SrYAl4 (F-43m)

The starting structure is a calculated one from the Alexandria database (agm003199282).

The geometry is from r2SCAN (our DFT code, 500 eV cutoff) under symmetry constraints. Values from the hybrid HSE06 (our DFT code), PBEsol (our DFT code) and the hybrid HSE12s+SOC (our DFT code) follow a separate relaxation.

Computing times, on virtual CPUs of a shared AMD EPYC server
Method | k-points | One run
r2SCAN (our DFT code) | 8×8×8 | 25 s on 1 CPU
r2SCAN (VASP) | 8×8×8 | not given
PBEsol (our DFT code) | 8×8×8 | 15 s on 1 CPU
r2SCAN+SOC (our DFT code) | 8×8×8 | 37 s on 1 CPU
OFR2 (VASP) | 8×8×8 | not given
HSE06 (our DFT code) | 7×7×7 | 23 s on 4 CPUs
HSE12s+SOC (our DFT code) | 7×7×7 | 2.3 min on 8 CPUs
One run is the wall time to compute the 6-atom cell from scratch, at fixed geometry with those k-points, plus any analysis of its bands, orbitals and charges, which differs between methods.

HSE06 tends to make a metal's bands too wide and its moments too large, so a GGA is often nearer to measurement. HSE12s+SOC tends to make a metal's bands too wide and its moments too large, so a GGA is often nearer to measurement. HSE12s is a refit of the screened hybrid HSE06, with more exact exchange of half the range. The density of states is a broadened average over interpolated bands, and can be 20% or more from the value at the Fermi level itself.

The crystal is cubic (F-43m). Its primitive cell in extended XYZ format, in Å:
6
Lattice="-4.0185 -2.8415 -2.8415 0 -5.683 0 -4.0185 -2.8415 2.8415" pbc="T T T"
Al -3.018 -7.098 0
Al -5.019 -5.683 1.415
Al -3.018 -4.268 0
Al -5.019 -5.683 -1.415
Sr 0 0 0
Y -6.028 -8.525 0

Property | Method and value
Formation energy (eV/atom) | r2SCAN gives −0.399, HSE06 gives −0.392, PBEsol gives −0.377
Volume per atom (Å³) | r2SCAN gives 21.63, HSE06 gives 21.78, PBEsol gives 21.17, HSE12s+SOC gives 21.79
Bulk modulus (GPa) | HSE06 gives 65, PBEsol gives 67, HSE12s+SOC gives 65
Density of states at E_F (states/eV per atom) | r2SCAN gives 0.54, HSE06 gives 0.47, PBEsol gives 0.57, HSE12s+SOC gives 0.48
Shear modulus (GPa) | PBEsol gives 51
Debye temperature from elasticity (K) | PBEsol gives 439
Highest phonon at Γ (cm⁻¹) | r2SCAN gives 346, HSE06 gives 344, PBEsol gives 355, HSE12s+SOC gives 344

It has no band gap in r2SCAN, and the states at the Fermi level are mainly Al p and Y d. It has none in HSE06 or HSE12s+SOC either.

At 0 K, r2SCAN finds no imaginary vibration at the zone centre.